Relaxed structures: Na3FeO4

Biaxial strain was applied to Na3FeO4 in the (001) plane. Positive strain is tensile. Indices refer to the conventional cell of the ordered crystal (Pmn21). The atoms and the rest of the lattice relaxed, so that the only stress is the imposed one.

Na3FeO4 (Pmn21), spin-polarized, relaxed in LDA (Quantum ESPRESSO):
{"group": "Pmn2_1", "cell": {"a": 8.816, "b": 4.643, "c": 4.637}, "sites": [["Fe", "2a", 0, 0.8192, 0.0032], ["Na", "2a", 0, 0.2751, 0.4563], ["Na", "4b", 0.25, 0.7497, 0.4352], ["O", "2a", 0, 0.1789, 0.9527], ["O", "2a", 0, 0.7717, 0.3638], ["O", "4b", 0.1864, 0.734, 0.9192]]}

Na3FeO4 (Pmn21), -0.8% biaxial strain in the (001) plane, spin-polarized, relaxed in LDA (Quantum ESPRESSO):
{"group": "Pmn2_1", "cell": {"a": 8.744, "b": 4.607, "c": 4.67}, "sites": [["Fe", "2a", 0, 0.8188, 0.0031], ["Na", "2a", 0, 0.2735, 0.457], ["Na", "4b", 0.2496, 0.7497, 0.4366], ["O", "2a", 0, 0.181, 0.953], ["O", "2a", 0, 0.7706, 0.3611], ["O", "4b", 0.188, 0.7349, 0.9187]]}

Na3FeO4 (Pmn21), +0.8% biaxial strain in the (001) plane, spin-polarized, relaxed in LDA (Quantum ESPRESSO):
{"group": "Pmn2_1", "cell": {"a": 8.885, "b": 4.681, "c": 4.607}, "sites": [["Fe", "2a", 0, 0.8196, 0.0032], ["Na", "2a", 0, 0.2766, 0.4555], ["Na", "4b", 0.2497, 0.2503, 0.9342], ["O", "2a", 0, 0.1765, 0.9522], ["O", "2a", 0, 0.7726, 0.3662], ["O", "4b", 0.1849, 0.7331, 0.9196]]}

Na3FeO4 (Pmn21), +1.6% biaxial strain in the (001) plane, spin-polarized, relaxed in LDA (Quantum ESPRESSO):
{"group": "Pmn2_1", "cell": {"a": 8.956, "b": 4.718, "c": 4.578}, "sites": [["Fe", "2a", 0, 0.8198, 0.0031], ["Na", "2a", 0, 0.2782, 0.4548], ["Na", "4b", 0.2494, 0.2503, 0.9334], ["O", "2a", 0, 0.1742, 0.9518], ["O", "2a", 0, 0.7735, 0.3684], ["O", "4b", 0.1834, 0.7321, 0.92]]}

Na3FeO4 (Pmn21), +1.6% biaxial strain in the (001) plane, other dimensions held, spin-polarized, relaxed in LDA (Quantum ESPRESSO):
{"group": "Pmn2_1", "cell": {"a": 8.956, "b": 4.718, "c": 4.639}, "sites": [["Fe", "2a", 0, 0.8197, 0.0039], ["Na", "2a", 0, 0.2758, 0.4552], ["Na", "4b", 0.2497, 0.2507, 0.935], ["O", "2a", 0, 0.1738, 0.9522], ["O", "2a", 0, 0.7722, 0.3643], ["O", "4b", 0.1832, 0.7323, 0.9196]]}
